Relaxed structures: In2Al4As3Sb3

In In2Al4As3Sb3, one Sb atom in 12 (site 3 of 3) was replaced by Sn, Te or Bi. All runs used one cell of 48 atoms, in which the atoms and the lattice relaxed.

In2Al4As3Sb3 (P3m1), relaxed in r2SCAN+D3(BJ)-ATM:
{"group": "P3m1", "cell": {"a": 4.268, "c": 20.975}, "sites": [["Al", "1a", 0, 0, 0.999], ["Al", "1b", "1/3", "2/3", 0.3385], ["Al", "1b", "1/3", "2/3", 0.8283], ["Al", "1c", "2/3", "1/3", 0.6572], ["As", "1a", 0, 0, 0.6242], ["As", "1b", "1/3", "2/3", 0.4549], ["As", "1c", "2/3", "1/3", 0.3059], ["In", "1a", 0, 0, 0.4981], ["In", "1c", "2/3", "1/3", 0.1804], ["Sb", "1a", 0, 0, 0.1248], ["Sb", "1b", "1/3", "2/3", 0.9549], ["Sb", "1c", "2/3", "1/3", 0.784]]}

Sn substituting for Sb (site 3 of 3) in In2Al4As3Sb3 (P3m1), 1 in 12, spin-polarized, relaxed in r2SCAN:
{"group": "P3m1", "cell": {"a": 8.541, "c": 21.171}, "sites": [["Al", "1a", 0, 0, 0.9962], ["Al", "1b", "1/3", "2/3", 0.34], ["Al", "1b", "1/3", "2/3", 0.8281], ["Al", "1c", "2/3", "1/3", 0.6567], ["Al", "3d", 0.1667, 0.3333, 0.6574], ["Al", "3d", 0.334, 0.167, 0.3395], ["Al", "3d", 0.3348, 0.1674, 0.8275], ["Al", "3d", 0.5, 0.0001, 0.999], ["As", "1a", 0, 0, 0.6238], ["As", "1b", "1/3", "2/3", 0.4556], ["As", "1c", "2/3", "1/3", 0.3049], ["As", "3d", 0.0002, 0.5001, 0.624], ["As", "3d", 0.1671, 0.3342, 0.3072], ["As", "3d", 0.3339, 0.1669, 0.4552], ["In", "1a", 0, 0, 0.4983], ["In", "1c", "2/3", "1/3", 0.1794], ["In", "3d", 0.0001, 0.5001, 0.4987], ["In", "3d", 0.1619, 0.3239, 0.1827], ["Sb", "1b", "1/3", "2/3", 0.9544], ["Sb", "1c", "2/3", "1/3", 0.7823], ["Sb", "3d", 0.0045, 0.5022, 0.125], ["Sb", "3d", 0.1666, 0.3333, 0.7836], ["Sb", "3d", 0.335, 0.1675, 0.9534], ["Sn", "1a", 0, 0, 0.1203]]}

Sn substituting for Sb (site 3 of 3) in In2Al4As3Sb3 (P3m1), 1 in 12, spin-polarized, relaxed in PBEsol:
{"group": "P3m1", "cell": {"a": 8.515, "c": 21.127}, "sites": [["Al", "1a", 0, 0, 0.9952], ["Al", "1b", "1/3", "2/3", 0.3399], ["Al", "1b", "1/3", "2/3", 0.8279], ["Al", "1c", "2/3", "1/3", 0.6559], ["Al", "3d", 0.0003, 0.5002, 0.9992], ["Al", "3d", 0.1666, 0.3332, 0.6569], ["Al", "3d", 0.3345, 0.1672, 0.3395], ["Al", "3d", 0.3352, 0.1676, 0.8273], ["As", "1a", 0, 0, 0.6236], ["As", "1b", "1/3", "2/3", 0.4556], ["As", "1c", "2/3", "1/3", 0.3049], ["As", "3d", 0.0004, 0.5002, 0.6238], ["As", "3d", 0.1669, 0.3339, 0.3077], ["As", "3d", 0.334, 0.167, 0.4554], ["In", "1a", 0, 0, 0.4983], ["In", "1c", "2/3", "1/3", 0.1799], ["In", "3d", 0.0002, 0.5001, 0.4988], ["In", "3d", 0.1616, 0.3231, 0.1838], ["Sb", "1b", "1/3", "2/3", 0.9542], ["Sb", "1c", "2/3", "1/3", 0.7817], ["Sb", "3d", 0.0051, 0.5026, 0.1253], ["Sb", "3d", 0.1666, 0.3332, 0.7834], ["Sb", "3d", 0.3358, 0.1679, 0.9533], ["Sn", "1a", 0, 0, 0.1194]]}

Sn substituting for Sb (site 3 of 3) in In2Al4As3Sb3 (P3m1), 1 in 12, spin-polarized, relaxed in r2SCAN+D3(BJ)-ATM:
{"group": "P3m1", "cell": {"a": 8.505, "c": 21.092}, "sites": [["Al", "1a", 0, 0, 0.9959], ["Al", "1b", "1/3", "2/3", 0.3399], ["Al", "1b", "1/3", "2/3", 0.8281], ["Al", "1c", "2/3", "1/3", 0.6565], ["Al", "3d", 0, 0.5, 0.9991], ["Al", "3d", 0.1666, 0.3333, 0.6573], ["Al", "3d", 0.3341, 0.167, 0.3395], ["Al", "3d", 0.3349, 0.1675, 0.8275], ["As", "1a", 0, 0, 0.6239], ["As", "1b", "1/3", "2/3", 0.4556], ["As", "1c", "2/3", "1/3", 0.305], ["As", "3d", 0.0002, 0.5001, 0.6241], ["As", "3d", 0.1671, 0.3341, 0.3073], ["As", "3d", 0.3339, 0.167, 0.4552], ["In", "1a", 0, 0, 0.4983], ["In", "1c", "2/3", "1/3", 0.1795], ["In", "3d", 0.0002, 0.5001, 0.4988], ["In", "3d", 0.1617, 0.3235, 0.183], ["Sb", "1b", "1/3", "2/3", 0.9543], ["Sb", "1c", "2/3", "1/3", 0.7821], ["Sb", "3d", 0.0047, 0.5024, 0.125], ["Sb", "3d", 0.1666, 0.3332, 0.7835], ["Sb", "3d", 0.3352, 0.1676, 0.9533], ["Sn", "1a", 0, 0, 0.12]]}

Te substituting for Sb (site 3 of 3) in In2Al4As3Sb3 (P3m1), 1 in 12, relaxed in r2SCAN:
{"group": "P3m1", "cell": {"a": 8.582, "c": 21.129}, "sites": [["Al", "1a", 0, 0, 0.9959], ["Al", "1b", "1/3", "2/3", 0.3397], ["Al", "1b", "1/3", "2/3", 0.8267], ["Al", "1c", "2/3", "1/3", 0.6567], ["Al", "3d", 0.0011, 0.5005, 0.9978], ["Al", "3d", 0.1666, 0.3332, 0.656], ["Al", "3d", 0.3327, 0.1663, 0.8268], ["Al", "3d", 0.3337, 0.1669, 0.3399], ["As", "1a", 0, 0, 0.6244], ["As", "1b", "1/3", "2/3", 0.4551], ["As", "1c", "2/3", "1/3", 0.3078], ["As", "3d", 0.1661, 0.3322, 0.3068], ["As", "3d", 0.333, 0.1665, 0.4554], ["As", "3d", 0.5, 0.0001, 0.6246], ["In", "1a", 0, 0, 0.4988], ["In", "1c", "2/3", "1/3", 0.184], ["In", "3d", 0, 0.5, 0.4988], ["In", "3d", 0.1737, 0.3474, 0.1825], ["Sb", "1b", "1/3", "2/3", 0.9539], ["Sb", "1c", "2/3", "1/3", 0.7838], ["Sb", "3d", 0.1667, 0.3334, 0.7831], ["Sb", "3d", 0.3343, 0.1671, 0.9544], ["Sb", "3d", 0.5029, 0.0059, 0.1234], ["Te", "1a", 0, 0, 0.1241]]}

Te substituting for Sb (site 3 of 3) in In2Al4As3Sb3 (P3m1), 1 in 12, relaxed in PBEsol:
{"group": "P3m1", "cell": {"a": 8.559, "c": 21.039}, "sites": [["Al", "1a", 0, 0, 0.9963], ["Al", "1b", "1/3", "2/3", 0.3393], ["Al", "1b", "1/3", "2/3", 0.8266], ["Al", "1c", "2/3", "1/3", 0.6563], ["Al", "3d", 0.0011, 0.5005, 0.9979], ["Al", "3d", 0.1666, 0.3333, 0.6556], ["Al", "3d", 0.3325, 0.1663, 0.8268], ["Al", "3d", 0.3335, 0.1668, 0.3397], ["As", "1a", 0, 0, 0.6246], ["As", "1b", "1/3", "2/3", 0.4553], ["As", "1c", "2/3", "1/3", 0.3084], ["As", "3d", 0.1661, 0.3323, 0.3069], ["As", "3d", 0.3327, 0.1664, 0.4556], ["As", "3d", 0.5, 0.0001, 0.6246], ["In", "1a", 0, 0, 0.4989], ["In", "1c", "2/3", "1/3", 0.1846], ["In", "3d", 0.1738, 0.3475, 0.1825], ["In", "3d", 0.5, 0.0001, 0.4987], ["Sb", "1b", "1/3", "2/3", 0.9538], ["Sb", "1c", "2/3", "1/3", 0.7837], ["Sb", "3d", 0.1667, 0.3335, 0.7829], ["Sb", "3d", 0.3342, 0.1671, 0.9544], ["Sb", "3d", 0.5033, 0.0066, 0.1236], ["Te", "1a", 0, 0, 0.1247]]}

Te substituting for Sb (site 3 of 3) in In2Al4As3Sb3 (P3m1), 1 in 12, relaxed in r2SCAN+D3(BJ)-ATM:
{"group": "P3m1", "cell": {"a": 8.545, "c": 21.041}, "sites": [["Al", "1a", 0, 0, 0.996], ["Al", "1b", "1/3", "2/3", 0.3391], ["Al", "1b", "1/3", "2/3", 0.8267], ["Al", "1c", "2/3", "1/3", 0.6564], ["Al", "3d", 0.001, 0.5005, 0.9978], ["Al", "3d", 0.1667, 0.3334, 0.656], ["Al", "3d", 0.3327, 0.1663, 0.8268], ["Al", "3d", 0.3334, 0.1667, 0.3399], ["As", "1a", 0, 0, 0.6246], ["As", "1b", "1/3", "2/3", 0.4549], ["As", "1c", "2/3", "1/3", 0.3082], ["As", "3d", 0, 0.5, 0.6245], ["As", "3d", 0.166, 0.3319, 0.3069], ["As", "3d", 0.333, 0.1665, 0.4555], ["In", "1a", 0, 0, 0.499], ["In", "1c", "2/3", "1/3", 0.1844], ["In", "3d", 0.0002, 0.5001, 0.4987], ["In", "3d", 0.174, 0.3479, 0.1827], ["Sb", "1b", "1/3", "2/3", 0.9538], ["Sb", "1c", "2/3", "1/3", 0.7836], ["Sb", "3d", 0.1667, 0.3334, 0.7831], ["Sb", "3d", 0.3342, 0.1671, 0.9543], ["Sb", "3d", 0.5031, 0.0062, 0.1234], ["Te", "1a", 0, 0, 0.1243]]}

Bi substituting for Sb (site 3 of 3) in In2Al4As3Sb3 (P3m1), 1 in 12, relaxed in r2SCAN:
{"group": "P3m1", "cell": {"a": 8.58, "c": 21.091}, "sites": [["Al", "1a", 0, 0, 0.9952], ["Al", "1b", "1/3", "2/3", 0.3397], ["Al", "1b", "1/3", "2/3", 0.8281], ["Al", "1c", "2/3", "1/3", 0.6568], ["Al", "3d", 0.0005, 0.5003, 0.9992], ["Al", "3d", 0.1667, 0.3333, 0.6572], ["Al", "3d", 0.3336, 0.1668, 0.3389], ["Al", "3d", 0.3342, 0.1671, 0.8277], ["As", "1a", 0, 0, 0.6241], ["As", "1b", "1/3", "2/3", 0.4557], ["As", "1c", "2/3", "1/3", 0.3057], ["As", "3d", 0, 0.5, 0.6241], ["As", "3d", 0.167, 0.334, 0.3066], ["As", "3d", 0.3335, 0.1667, 0.4552], ["Bi", "1a", 0, 0, 0.1235], ["In", "1a", 0, 0, 0.4981], ["In", "1c", "2/3", "1/3", 0.1803], ["In", "3d", 0.1685, 0.3371, 0.1815], ["In", "3d", 0.5001, 0.0001, 0.4982], ["Sb", "1b", "1/3", "2/3", 0.9548], ["Sb", "1c", "2/3", "1/3", 0.7831], ["Sb", "3d", 0.1667, 0.3334, 0.784], ["Sb", "3d", 0.3354, 0.1677, 0.9541], ["Sb", "3d", 0.5, 0, 0.125]]}

Bi substituting for Sb (site 3 of 3) in In2Al4As3Sb3 (P3m1), 1 in 12, relaxed in PBEsol:
{"group": "P3m1", "cell": {"a": 8.556, "c": 21.046}, "sites": [["Al", "1a", 0, 0, 0.9945], ["Al", "1b", "1/3", "2/3", 0.3397], ["Al", "1b", "1/3", "2/3", 0.8278], ["Al", "1c", "2/3", "1/3", 0.6561], ["Al", "3d", 0.0007, 0.5004, 0.9992], ["Al", "3d", 0.1667, 0.3333, 0.6567], ["Al", "3d", 0.3337, 0.1669, 0.3389], ["Al", "3d", 0.3344, 0.1672, 0.8273], ["As", "1a", 0, 0, 0.6239], ["As", "1b", "1/3", "2/3", 0.4559], ["As", "1c", "2/3", "1/3", 0.3061], ["As", "3d", 0.0001, 0.5001, 0.6239], ["As", "3d", 0.167, 0.334, 0.3071], ["As", "3d", 0.3335, 0.1667, 0.4554], ["Bi", "1a", 0, 0, 0.1232], ["In", "1a", 0, 0, 0.4982], ["In", "1c", "2/3", "1/3", 0.1812], ["In", "3d", 0.1685, 0.3371, 0.1825], ["In", "3d", 0.5001, 0.0001, 0.4983], ["Sb", "1b", "1/3", "2/3", 0.9546], ["Sb", "1c", "2/3", "1/3", 0.7826], ["Sb", "3d", 0, 0.5, 0.1252], ["Sb", "3d", 0.1667, 0.3333, 0.7837], ["Sb", "3d", 0.336, 0.168, 0.9539]]}

Bi substituting for Sb (site 3 of 3) in In2Al4As3Sb3 (P3m1), 1 in 12, relaxed in r2SCAN+D3(BJ)-ATM:
{"group": "P3m1", "cell": {"a": 8.545, "c": 21.013}, "sites": [["Al", "1a", 0, 0, 0.9951], ["Al", "1b", "1/3", "2/3", 0.3397], ["Al", "1b", "1/3", "2/3", 0.8281], ["Al", "1c", "2/3", "1/3", 0.6566], ["Al", "3d", 0.0006, 0.5003, 0.9991], ["Al", "3d", 0.1667, 0.3333, 0.6571], ["Al", "3d", 0.3336, 0.1668, 0.3389], ["Al", "3d", 0.3343, 0.1671, 0.8276], ["As", "1a", 0, 0, 0.6241], ["As", "1b", "1/3", "2/3", 0.4557], ["As", "1c", "2/3", "1/3", 0.3059], ["As", "3d", 0.0001, 0.5, 0.6242], ["As", "3d", 0.167, 0.334, 0.3068], ["As", "3d", 0.3335, 0.1667, 0.4552], ["Bi", "1a", 0, 0, 0.1234], ["In", "1a", 0, 0, 0.4982], ["In", "1c", "2/3", "1/3", 0.1805], ["In", "3d", 0.1685, 0.337, 0.1817], ["In", "3d", 0.5001, 0.0001, 0.4983], ["Sb", "1b", "1/3", "2/3", 0.9547], ["Sb", "1c", "2/3", "1/3", 0.783], ["Sb", "3d", 0.1667, 0.3333, 0.7838], ["Sb", "3d", 0.3355, 0.1678, 0.954], ["Sb", "3d", 0.5, 0, 0.1249]]}
